Relaxed structures: MgZnO2

Biaxial strain was applied to MgZnO2 in the (001) plane. Positive strain is tensile. Indices refer to the conventional cell of the ordered crystal (Cm). On the hexagonal axes of the simpler crystal in which Mg and Zn aren't told apart, (001) is of the type {10-11}. The atoms and the rest of the lattice relaxed, so that the only stress is the imposed one.

MgZnO2 (Cm), -1.6% biaxial strain in the (001) plane, relaxed in r2SCAN (VASP):
{"group": "Cm", "cell": {"a": 11.56, "b": 3.212, "c": 7.73, "beta": 103.21}, "sites": [["Mg", "2a", 0.0579, 0.5, 0.11], ["Mg", "2a", 0.2811, 0, 0.0552], ["Mg", "2a", 0.4467, 0.5, 0.3863], ["O", "2a", 0.0935, 0, 0.5715], ["O", "2a", 0.152, 0, 0.183], ["O", "2a", 0.2588, 0.5, 0.9086], ["O", "2a", 0.3194, 0.5, 0.516], ["O", "2a", 0.4294, 0, 0.2378], ["O", "2a", 0.482, 0, 0.8555], ["Zn", "2a", 0.1108, 0.5, 0.7229], ["Zn", "2a", 0.2221, 0, 0.4409], ["Zn", "2a", 0.3858, 0.5, 0.773]]}

MgZnO2 (Cm), -1.6% biaxial strain in the (001) plane, relaxed in PBEsol (VASP):
{"group": "Cm", "cell": {"a": 11.577, "b": 3.216, "c": 7.734, "beta": 103.24}, "sites": [["Mg", "2a", 0.0582, 0.5, 0.1099], ["Mg", "2a", 0.2813, 0, 0.0548], ["Mg", "2a", 0.4467, 0.5, 0.3866], ["O", "2a", 0.094, 0, 0.5721], ["O", "2a", 0.1525, 0, 0.1838], ["O", "2a", 0.2583, 0.5, 0.9077], ["O", "2a", 0.319, 0.5, 0.5164], ["O", "2a", 0.4297, 0, 0.2376], ["O", "2a", 0.4815, 0, 0.8544], ["Zn", "2a", 0.1105, 0.5, 0.7226], ["Zn", "2a", 0.2222, 0, 0.4415], ["Zn", "2a", 0.3853, 0.5, 0.7731]]}

MgZnO2 (Cm), -0.8% biaxial strain in the (001) plane, relaxed in r2SCAN (VASP):
{"group": "Cm", "cell": {"a": 11.654, "b": 3.238, "c": 7.675, "beta": 103.52}, "sites": [["Mg", "2a", 0.0579, 0.5, 0.1109], ["Mg", "2a", 0.2805, 0, 0.0552], ["Mg", "2a", 0.4465, 0.5, 0.3863], ["O", "2a", 0.094, 0, 0.5717], ["O", "2a", 0.1512, 0, 0.1819], ["O", "2a", 0.2593, 0.5, 0.9087], ["O", "2a", 0.319, 0.5, 0.5148], ["O", "2a", 0.4295, 0, 0.238], ["O", "2a", 0.4818, 0, 0.8537], ["Zn", "2a", 0.1107, 0.5, 0.7226], ["Zn", "2a", 0.2227, 0, 0.4425], ["Zn", "2a", 0.3863, 0.5, 0.7744]]}

MgZnO2 (Cm), -0.8% biaxial strain in the (001) plane, relaxed in PBEsol (VASP):
{"group": "Cm", "cell": {"a": 11.671, "b": 3.242, "c": 7.679, "beta": 103.56}, "sites": [["Mg", "2a", 0.0581, 0.5, 0.1108], ["Mg", "2a", 0.2807, 0, 0.0549], ["Mg", "2a", 0.4464, 0.5, 0.3869], ["O", "2a", 0.0944, 0, 0.5725], ["O", "2a", 0.1517, 0, 0.1824], ["O", "2a", 0.2592, 0.5, 0.9079], ["O", "2a", 0.3184, 0.5, 0.515], ["O", "2a", 0.4297, 0, 0.238], ["O", "2a", 0.4815, 0, 0.8526], ["Zn", "2a", 0.1107, 0.5, 0.7226], ["Zn", "2a", 0.2225, 0, 0.4427], ["Zn", "2a", 0.386, 0.5, 0.7743]]}

MgZnO2 (Cm), +0.8% biaxial strain in the (001) plane, relaxed in r2SCAN (VASP):
{"group": "Cm", "cell": {"a": 11.842, "b": 3.29, "c": 7.563, "beta": 104.1}, "sites": [["Mg", "2a", 0.0579, 0.5, 0.1125], ["Mg", "2a", 0.2797, 0, 0.0554], ["Mg", "2a", 0.4461, 0.5, 0.3868], ["O", "2a", 0.0949, 0, 0.5725], ["O", "2a", 0.1498, 0, 0.179], ["O", "2a", 0.2607, 0.5, 0.9094], ["O", "2a", 0.3177, 0.5, 0.5118], ["O", "2a", 0.43, 0, 0.2389], ["O", "2a", 0.4813, 0, 0.8501], ["Zn", "2a", 0.1109, 0.5, 0.7227], ["Zn", "2a", 0.2233, 0, 0.4446], ["Zn", "2a", 0.3873, 0.5, 0.7767]]}

MgZnO2 (Cm), +0.8% biaxial strain in the (001) plane, relaxed in PBEsol (VASP):
{"group": "Cm", "cell": {"a": 11.86, "b": 3.295, "c": 7.563, "beta": 104.14}, "sites": [["Mg", "2a", 0.0579, 0.5, 0.1125], ["Mg", "2a", 0.2797, 0, 0.055], ["Mg", "2a", 0.4459, 0.5, 0.3874], ["O", "2a", 0.0953, 0, 0.5733], ["O", "2a", 0.1501, 0, 0.1795], ["O", "2a", 0.2607, 0.5, 0.9085], ["O", "2a", 0.317, 0.5, 0.5121], ["O", "2a", 0.43, 0, 0.239], ["O", "2a", 0.4811, 0, 0.8488], ["Zn", "2a", 0.1111, 0.5, 0.7225], ["Zn", "2a", 0.2232, 0, 0.4451], ["Zn", "2a", 0.3873, 0.5, 0.7768]]}

MgZnO2 (Cm), +1.6% biaxial strain in the (001) plane, relaxed in r2SCAN (VASP):
{"group": "Cm", "cell": {"a": 11.936, "b": 3.316, "c": 7.504, "beta": 104.36}, "sites": [["Mg", "2a", 0.0578, 0.5, 0.1134], ["Mg", "2a", 0.2793, 0, 0.0555], ["Mg", "2a", 0.4458, 0.5, 0.3871], ["O", "2a", 0.0952, 0, 0.5731], ["O", "2a", 0.149, 0, 0.1774], ["O", "2a", 0.2615, 0.5, 0.9098], ["O", "2a", 0.3168, 0.5, 0.5102], ["O", "2a", 0.4301, 0, 0.2394], ["O", "2a", 0.4811, 0, 0.8482], ["Zn", "2a", 0.1113, 0.5, 0.7231], ["Zn", "2a", 0.2235, 0, 0.4457], ["Zn", "2a", 0.388, 0.5, 0.7776]]}

MgZnO2 (Cm), +1.6% biaxial strain in the (001) plane, relaxed in PBEsol (VASP):
{"group": "Cm", "cell": {"a": 11.954, "b": 3.321, "c": 7.502, "beta": 104.41}, "sites": [["Mg", "2a", 0.058, 0.5, 0.1133], ["Mg", "2a", 0.2794, 0, 0.0552], ["Mg", "2a", 0.4458, 0.5, 0.3878], ["O", "2a", 0.0958, 0, 0.5739], ["O", "2a", 0.1493, 0, 0.178], ["O", "2a", 0.2614, 0.5, 0.9089], ["O", "2a", 0.3162, 0.5, 0.5105], ["O", "2a", 0.4303, 0, 0.2395], ["O", "2a", 0.4808, 0, 0.8469], ["Zn", "2a", 0.1113, 0.5, 0.7227], ["Zn", "2a", 0.2235, 0, 0.4462], ["Zn", "2a", 0.3878, 0.5, 0.7778]]}

MgZnO2 (Cm), +1.6% biaxial strain in the (001) plane, other dimensions held, relaxed in r2SCAN (VASP):
{"group": "Cm", "cell": {"a": 11.936, "b": 3.316, "c": 7.628, "beta": 104.02}, "sites": [["Mg", "2a", 0.0577, 0.5, 0.1126], ["Mg", "2a", 0.2795, 0, 0.0552], ["Mg", "2a", 0.4458, 0.5, 0.387], ["O", "2a", 0.0948, 0, 0.5724], ["O", "2a", 0.1498, 0, 0.1795], ["O", "2a", 0.2608, 0.5, 0.909], ["O", "2a", 0.3175, 0.5, 0.5123], ["O", "2a", 0.4297, 0, 0.2388], ["O", "2a", 0.4817, 0, 0.85], ["Zn", "2a", 0.1113, 0.5, 0.7224], ["Zn", "2a", 0.2232, 0, 0.4447], ["Zn", "2a", 0.3876, 0.5, 0.7767]]}

MgZnO2 (Cm), +1.6% biaxial strain in the (001) plane, other dimensions held, relaxed in PBEsol (VASP):
{"group": "Cm", "cell": {"a": 11.954, "b": 3.321, "c": 7.628, "beta": 104.07}, "sites": [["Mg", "2a", 0.0578, 0.5, 0.1125], ["Mg", "2a", 0.2797, 0, 0.0549], ["Mg", "2a", 0.4458, 0.5, 0.3876], ["O", "2a", 0.0953, 0, 0.5733], ["O", "2a", 0.1502, 0, 0.18], ["O", "2a", 0.2608, 0.5, 0.9081], ["O", "2a", 0.3169, 0.5, 0.5124], ["O", "2a", 0.4299, 0, 0.2389], ["O", "2a", 0.4813, 0, 0.8488], ["Zn", "2a", 0.1114, 0.5, 0.7225], ["Zn", "2a", 0.2231, 0, 0.4451], ["Zn", "2a", 0.3874, 0.5, 0.7764]]}
